Relaxed structures: Co8Mn3AlGa4

In Co8Mn3AlGa4, every Al atom was replaced by Ti or Fe. Each began in the structure of Co8Mn3AlGa4, and the atoms and the lattice relaxed within its symmetry.

Co8Mn3AlGa4 (Pm-3m), spin-polarized, relaxed in PBEsol (our DFT code):
{"group": "Pm-3m", "cell": {"a": 5.642}, "sites": [["Al", "1a", 0, 0, 0], ["Co", "8g", 0.2513, 0.2513, 0.2513], ["Ga", "1b", 0.5, 0.5, 0.5], ["Ga", "3d", 0, 0, 0.5], ["Mn", "3c", 0, 0.5, 0.5]]}

Co8Mn3AlGa4 (Pm-3m), spin-polarized, relaxed in r2SCAN (GPAW):
{"group": "Pm-3m", "cell": {"a": 5.705}, "sites": [["Al", "1a", 0, 0, 0], ["Co", "8g", 0.2493, 0.2493, 0.2493], ["Ga", "1b", 0.5, 0.5, 0.5], ["Ga", "3d", 0, 0, 0.5], ["Mn", "3c", 0, 0.5, 0.5]]}

Co8TiMn3Ga4 (Pm-3m), spin-polarized, relaxed in r2SCAN (GPAW):
{"group": "Pm-3m", "cell": {"a": 5.722}, "sites": [["Co", "8g", 0.2513, 0.2513, 0.2513], ["Ga", "1b", 0.5, 0.5, 0.5], ["Ga", "3d", 0, 0, 0.5], ["Mn", "3c", 0, 0.5, 0.5], ["Ti", "1a", 0, 0, 0]]}

Co8Mn3FeGa4 (Pm-3m), spin-polarized, relaxed in r2SCAN (GPAW):
{"group": "Pm-3m", "cell": {"a": 5.696}, "sites": [["Co", "8g", 0.2483, 0.2483, 0.2483], ["Fe", "1a", 0, 0, 0], ["Ga", "1b", 0.5, 0.5, 0.5], ["Ga", "3d", 0, 0, 0.5], ["Mn", "3c", 0, 0.5, 0.5]]}
